Relaxed structures: Mg2Pb

The outermost plane of Pb on both faces of a (110) film of Mg2Pb was replaced by Si, Cd or Sn. The film has 12 atoms in its cell. They relaxed, at the in-plane lattice that an earlier step gave it.

A (110) film of Mg2Pb, about 10 Å thick, relaxed in PBE (VASP):
12
Lattice="4.8897 0 0 0 6.9151 0 0 0 20.3346" pbc="T T F"
Pb 2.445 3.458 6.256
Mg 0 1.877 6.707
Mg 0 5.038 6.707
Pb 0 0 8.936
Mg 2.445 1.792 8.872
Mg 2.445 5.123 8.872
Pb 2.445 3.458 11.399
Mg 0 1.666 11.463
Mg 0 5.25 11.463
Mg 2.445 1.58 13.627
Mg 2.445 5.335 13.627
Pb 0 0 14.079

A (110) film of Mg2Pb, about 10 Å thick, with Si for the outermost Pb, relaxed in PBE (VASP):
12
Lattice="4.8897 0 0 0 6.9151 0 0 0 20.8249" pbc="T T F"
Mg 0 2.001 7.006
Si 2.445 3.458 6.997
Mg 0 4.914 7.006
Pb 0 0 9.117
Mg 2.445 1.794 9.147
Mg 2.445 5.121 9.147
Mg 0 1.664 11.678
Pb 2.445 3.458 11.708
Mg 0 5.251 11.678
Si 0 0 13.828
Mg 2.445 1.457 13.819
Mg 2.445 5.458 13.819

A (110) film of Mg2Pb, about 10 Å thick, with Cd for the outermost Pb, relaxed in PBE (VASP):
12
Lattice="4.8897 0 0 0 6.9151 0 0 0 20.8249" pbc="T T F"
Cd 2.445 3.458 6.674
Mg 0 1.884 6.847
Mg 0 5.032 6.847
Mg 2.445 1.762 9.081
Mg 2.445 5.153 9.081
Pb 0 0 9.205
Pb 2.445 3.458 11.62
Mg 0 1.695 11.744
Mg 0 5.22 11.744
Mg 2.445 1.574 13.978
Mg 2.445 5.341 13.978
Cd 0 0 14.151

A (110) film of Mg2Pb, about 10 Å thick, with Sn for the outermost Pb, relaxed in PBE (VASP):
12
Lattice="4.8897 0 0 0 6.9151 0 0 0 20.8249" pbc="T T F"
Sn 2.445 3.458 6.666
Mg 0 1.901 6.938
Mg 0 5.014 6.938
Mg 2.445 1.782 9.146
Mg 2.445 5.133 9.146
Pb 0 0 9.152
Mg 0 1.676 11.679
Pb 2.445 3.458 11.673
Mg 0 5.239 11.679
Mg 2.445 1.557 13.887
Mg 2.445 5.358 13.887
Sn 0 0 14.159
